Tetragonal CaAg3Ga from first principles

CaAg3Ga was built from BaZn3Ga (I4mm) by replacing Zn by Ag, then replacing Ba by Ca.

How was it computed?
We optimised the atoms and lattice with plane-wave PBEsol in our DFT code, keeping the symmetry. For comparison we relaxed it with the hybrid HSE06 (our DFT code), the machine-learned potential PET-OMat-S and r2SCAN (our DFT code).

Computing times, on virtual CPUs of a shared AMD EPYC server
Method | k-points | One run
PBEsol (our DFT code) | 8×8×8 | 33 s on 1 CPU
r2SCAN (our DFT code) | 8×8×8 | 34 s on 1 CPU
r2SCAN-L (VASP) | 8×8×8 | not given
HSE06 (our DFT code) | 7×7×7 | 77 s on 4 CPUs
PET-OMat-S | n/a | under 1 s on 1 CPU
One run is the wall time to compute the 5-atom cell from scratch, at fixed geometry with those k-points, plus any analysis of its bands, orbitals and charges, which differs between methods.

The cell's proportions changed by 36% as it relaxed. PBEsol: This metal's shear constants change too much with the k-mesh or smearing to give. HSE06 tends to make a metal's bands too wide and its moments too large, so a GGA is often nearer to measurement. The density of states is a broadened average over interpolated bands, and can be 20% or more from the value at the Fermi level itself.

Where are the atoms?
Tetragonal, I4mm (No. 107), with a = 4.129 Å, c = 11.899 Å
Ag 2a (0, 0, 0.6004), 4b (0, 1/2, 0.2563)
Ga 2a (0, 0, 0.3898)
Ca 2a (0, 0, 0.9987)

What does the calculation predict?
Property | Method and value
Formation energy (eV/atom) | PBEsol gives −0.215, HSE06 gives −0.189, PET-OMat-S gives −0.227, r2SCAN gives −0.210
Volume per atom (Å³) | PBEsol gives 20.29, HSE06 gives 21.59, PET-OMat-S gives 21.71, r2SCAN gives 20.98
Bulk modulus (GPa) | PBEsol gives 71, PET-OMat-S gives 56, r2SCAN gives 66
Density of states at E_F (states/eV per atom) | PBEsol gives 0.43, HSE06 gives 0.34, r2SCAN gives 0.39
Highest phonon at Γ (cm⁻¹) | PBEsol gives 213, HSE06 gives 197, PET-OMat-S gives 199, r2SCAN gives 205

It has no band gap in PBEsol. It has none in HSE06 either.

What is known of its stability?
At 0 K, PET-OMat-S finds no imaginary vibration in a supercell of 40 atoms.